Tetragonal Hf8Al from first principles

The starting structure is a calculated one from the Alexandria database (agm005548609).

r2SCAN: meta-GGA DFT (VASP), gave the structure
PBEsol: plane-wave DFT (VASP), relaxed for itself
PET-OMat-S: machine-learned potential, relaxed for itself

Computing times, on virtual CPUs of a shared Intel Xeon server
Method | k-points | One run
r2SCAN (VASP) | 8×8×8 | 2.1 min on 6 CPUs
PBEsol (VASP) | 8×8×8 | 4 min on 1 CPU
OFR2 (VASP) | 8×8×8 | 2.9 min on 2 CPUs
MS-PBEl (VASP) | 8×8×8 | 5.6 min on 2 CPUs
PET-OMat-S | n/a | under 1 s on 1 CPU
One run is the wall time to compute the 9-atom cell from scratch, at fixed geometry with those k-points, plus any analysis of its bands, orbitals and charges, which differs between methods.

The density of states is a broadened average over interpolated bands, and can be 20% or more from the value at the Fermi level itself.

The crystal is tetragonal (I4/mmm). Its primitive cell in fractional coordinates:
a, b, c = 7.017, 7.017, 7.017 Å; α, β, γ = 95.44°, 95.44°, 144.12°
Al 0 0 0
Hf 0.335 0.335 0.67
Hf 0.665 0.665 0.33
Hf 0.335 0.665 0
Hf 0.665 0.335 0
Hf 0 0.3319 0.3319
Hf 0 0.6681 0.6681
Hf 0.3319 0 0.3319
Hf 0.6681 0 0.6681

Property | r2SCAN | PBEsol | PET-OMat-S
Formation energy (eV/atom) | −0.065 | −0.076 | −0.061
Volume per atom (Å³) | 21.41 | 20.75 | 21.64
Bulk modulus (GPa) | n/a | 112 | 98
Density of states at E_F (states/eV per atom) | 0.88 | 0.95 | n/a
Shear modulus (GPa) | n/a | 55 | 48
Debye temperature from elasticity (K) | n/a | 249 | 235
Highest phonon at Γ (cm⁻¹) | n/a | 258 | 241

It has no band gap in r2SCAN, and the states at the Fermi level are mainly Hf d and Hf p.

At 0 K, PBEsol finds no imaginary vibration at the zone centre.